Relaxed structures: HfZrAuAg

In HfZrAuAg, every Au atom was replaced by Li, Zn or Cd. Each began in the structure of HfZrAuAg, and the atoms and the lattice relaxed within its symmetry.

HfZrAuAg (P4mm), relaxed in GAM (VASP):
{"group": "P4mm", "cell": {"a": 3.488, "c": 6.707}, "sites": [["Ag", "1a", 0, 0, 0.5351], ["Au", "1b", 0.5, 0.5, 0.7728], ["Hf", "1a", 0, 0, 0.005], ["Zr", "1b", 0.5, 0.5, 0.2854]]}

HfZrAuAg (P4mm), relaxed in optB86b-vdW (VASP):
{"group": "P4mm", "cell": {"a": 3.469, "c": 6.446}, "sites": [["Ag", "1a", 0, 0, 0.5328], ["Au", "1b", 0.5, 0.5, 0.7748], ["Hf", "1a", 0, 0, 0.0002], ["Zr", "1b", 0.5, 0.5, 0.2904]]}

HfZrLiAg (P4mm), relaxed in PBEsol (our DFT code):
{"group": "P4mm", "cell": {"a": 3.134, "c": 7.719}, "sites": [["Ag", "1a", 0, 0, 0.555], ["Hf", "1a", 0, 0, 0.0202], ["Li", "1b", 0.5, 0.5, 0.7372], ["Zr", "1b", 0.5, 0.5, 0.2858]]}

HfZrLiAg (P4mm), relaxed in optB86b-vdW (VASP):
{"group": "P4mm", "cell": {"a": 3.146, "c": 7.799}, "sites": [["Ag", "1a", 0, 0, 0.5553], ["Hf", "1a", 0, 0, 0.0206], ["Li", "1b", 0.5, 0.5, 0.7377], ["Zr", "1b", 0.5, 0.5, 0.2846]]}

HfZrLiAg (P4mm), relaxed in r2SCAN+SOC (our DFT code):
{"group": "P4mm", "cell": {"a": 3.128, "c": 8.11}, "sites": [["Ag", "1a", 0, 0, 0.5509], ["Hf", "1a", 0, 0, 0.0257], ["Li", "1b", 0.5, 0.5, 0.7383], ["Zr", "1b", 0.5, 0.5, 0.2834]]}

HfZrZnAg (P4mm), relaxed in PBEsol (our DFT code):
{"group": "P4mm", "cell": {"a": 3.325, "c": 6.718}, "sites": [["Ag", "1a", 0, 0, 0.5535], ["Hf", "1a", 0, 0, 0], ["Zn", "1b", 0.5, 0.5, 0.7561], ["Zr", "1b", 0.5, 0.5, 0.2886]]}

HfZrZnAg (P4mm), relaxed in optB86b-vdW (VASP):
{"group": "P4mm", "cell": {"a": 3.353, "c": 6.724}, "sites": [["Ag", "1a", 0, 0, 0.5518], ["Hf", "1a", 0, 0, 0.0004], ["Zn", "1b", 0.5, 0.5, 0.7582], ["Zr", "1b", 0.5, 0.5, 0.2878]]}

HfZrZnAg (P4mm), relaxed in r2SCAN+SOC (our DFT code):
{"group": "P4mm", "cell": {"a": 3.352, "c": 6.783}, "sites": [["Ag", "1a", 0, 0, 0.5541], ["Hf", "1a", 0, 0, 0.9996], ["Zn", "1b", 0.5, 0.5, 0.7571], ["Zr", "1b", 0.5, 0.5, 0.2874]]}

HfZrCdAg (P4mm), relaxed in PBEsol (our DFT code):
{"group": "P4mm", "cell": {"a": 3.17, "c": 8.019}, "sites": [["Ag", "1a", 0, 0, 0.5335], ["Cd", "1b", 0.5, 0.5, 0.7545], ["Hf", "1a", 0, 0, 0.0244], ["Zr", "1b", 0.5, 0.5, 0.2859]]}

HfZrCdAg (P4mm), relaxed in GAM (VASP):
{"group": "P4mm", "cell": {"a": 3.206, "c": 8.467}, "sites": [["Ag", "1a", 0, 0, 0.5308], ["Cd", "1b", 0.5, 0.5, 0.7599], ["Hf", "1a", 0, 0, 0.0281], ["Zr", "1b", 0.5, 0.5, 0.2794]]}

HfZrCdAg (P4mm), relaxed in optB86b-vdW (VASP):
{"group": "P4mm", "cell": {"a": 3.193, "c": 8.062}, "sites": [["Ag", "1a", 0, 0, 0.5318], ["Cd", "1b", 0.5, 0.5, 0.7559], ["Hf", "1a", 0, 0, 0.0255], ["Zr", "1b", 0.5, 0.5, 0.2851]]}

HfZrCdAg (P4mm), relaxed in r2SCAN+SOC (our DFT code):
{"group": "P4mm", "cell": {"a": 3.21, "c": 8.056}, "sites": [["Ag", "1a", 0, 0, 0.5344], ["Cd", "1b", 0.5, 0.5, 0.7541], ["Hf", "1a", 0, 0, 0.0245], ["Zr", "1b", 0.5, 0.5, 0.2853]]}

HfZrZnAg (P4mm), held on the lattice of HfZrAuAg, relaxed in r2SCAN (our DFT code):
{"group": "P4mm", "cell": {"a": 3.479, "c": 6.478}, "sites": [["Ag", "1a", 0, 0, 0.5475], ["Hf", "1a", 0, 0, 0.999], ["Zn", "1b", 0.5, 0.5, 0.7645], ["Zr", "1b", 0.5, 0.5, 0.2873]]}

HfZrZnAg (P4mm), held on the lattice of HfZrAuAg, relaxed in PBEsol (our DFT code):
{"group": "P4mm", "cell": {"a": 3.451, "c": 6.407}, "sites": [["Ag", "1a", 0, 0, 0.547], ["Hf", "1a", 0, 0, 0.9995], ["Zn", "1b", 0.5, 0.5, 0.7636], ["Zr", "1b", 0.5, 0.5, 0.2881]]}

HfZrZnAg (P4mm), held on the lattice of HfZrAuAg, relaxed in optB86b-vdW (VASP):
{"group": "P4mm", "cell": {"a": 3.469, "c": 6.446}, "sites": [["Ag", "1a", 0, 0, 0.5461], ["Hf", "1a", 0, 0, 0.9998], ["Zn", "1b", 0.5, 0.5, 0.765], ["Zr", "1b", 0.5, 0.5, 0.2874]]}

HfZrZnAg (P4mm), held on the lattice of HfZrAuAg, relaxed in r2SCAN+SOC (our DFT code):
{"group": "P4mm", "cell": {"a": 3.477, "c": 6.466}, "sites": [["Ag", "1a", 0, 0, 0.5475], ["Hf", "1a", 0, 0, 0.9989], ["Zn", "1b", 0.5, 0.5, 0.7647], ["Zr", "1b", 0.5, 0.5, 0.2872]]}
